Relaxed structures: In2GaAlO6

Films of In2GaAlO6 with (11-20) faces were cut to different thicknesses. Each has the bulk's composition, and bare surfaces. Indices refer to the conventional cell of the ordered crystal (R-3). The in-plane lattice was held at the bulk's, and all atoms relaxed.

The (11-20) surface of In2GaAlO6 (R-3), 5.3 Å film, relaxed in PBEsol (VASP):
20
Lattice="7.4974 0.0007 0 -0.1232 5.3432 0 0 0 17.8176" pbc="T T F"
O 3.453 4.283 6.645
O 7.038 0.935 6.795
In 1.951 0.059 7.402
O 1.723 2.124 7.489
In 5.387 5.14 7.481
Al 7.379 2.402 7.81
Ga 3.542 2.817 7.835
O 5.578 3.066 7.864
O 3.902 0.993 8.308
O 0.407 4.183 8.352
O 7.283 1.68 9.509
O 3.157 3.833 9.465
Al 3.806 0.271 10.008
O 5.483 4.95 9.953
Ga 0.022 5.198 9.983
O 1.964 0.548 10.329
In 5.674 2.876 10.337
In 1.736 2.613 10.415
O 4.146 1.738 11.023
O 0.111 3.733 11.173

The (11-20) surface of In2GaAlO6 (R-3), 7.9 Å film, relaxed in PBEsol (VASP):
30
Lattice="7.4974 0.0007 0 -0.1232 5.3432 0 0 0 20.4465" pbc="T T F"
O 3.454 4.234 6.641
O 6.9 0.891 6.741
O 1.713 2.018 7.259
In 1.805 5.29 7.443
In 5.298 5.108 7.526
Al 7.403 2.355 7.666
Ga 3.472 2.694 7.753
O 5.518 2.972 7.864
O 0.366 4.106 8.333
O 3.757 0.894 8.48
O 7.397 1.669 9.369
O 3.115 3.672 9.388
O 5.466 4.919 9.894
In 5.674 2.788 10.066
Ga 0 0 10.223
Al 3.749 0 10.223
In 1.7 2.556 10.38
O 1.908 0.425 10.552
O 4.259 1.672 11.059
O -0.023 3.675 11.077
O 3.617 4.449 11.967
O 7.008 1.238 12.113
O 1.856 2.372 12.582
Ga 3.902 2.65 12.693
Al -0.028 2.989 12.78
In 2.077 0.236 12.921
In 5.569 0.054 13.004
O 5.661 3.326 13.188
O 0.474 4.453 13.706
O 3.92 1.109 13.806

The (11-20) surface of In2GaAlO6 (R-3), 10.5 Å film, relaxed in PBEsol (VASP):
40
Lattice="7.4974 0.0007 0 -0.1232 5.3432 0 0 0 23.0754" pbc="T T F"
O 3.413 4.137 6.634
O 6.917 0.715 6.747
O 1.689 1.888 7.214
In 1.73 5.168 7.427
In 5.257 4.993 7.512
Al 7.377 2.216 7.643
Ga 3.428 2.59 7.732
O 5.5 2.846 7.812
O 0.399 3.902 8.352
O 3.716 0.81 8.466
O 7.351 1.555 9.356
O 3.11 3.582 9.381
O 5.441 4.846 9.813
In 5.623 2.72 10.024
Al 3.617 5.312 10.177
In 1.571 2.544 10.285
Ga 7.266 5.311 10.393
O 1.87 0.34 10.571
O 4.235 1.632 11.081
O 7.36 3.568 11.179
O 3.701 4.448 11.897
O 6.949 1.041 11.995
O 1.817 2.332 12.504
Ga 3.796 2.705 12.683
In 2.117 0.128 12.79
Al -0.053 2.704 12.898
In 5.438 5.296 13.052
O 5.621 3.17 13.263
O 3.834 1.118 13.719
O 0.454 4.434 13.694
O -0.029 1.862 14.609
O 3.165 4.113 14.723
Ga 0.26 0.082 15.344
O 5.561 5.17 15.264
Al 3.808 0.456 15.433
In 1.833 2.847 15.649
In 5.805 3.023 15.564
O 1.998 0.784 15.862
O 4.267 1.957 16.329
O 0.151 3.878 16.441
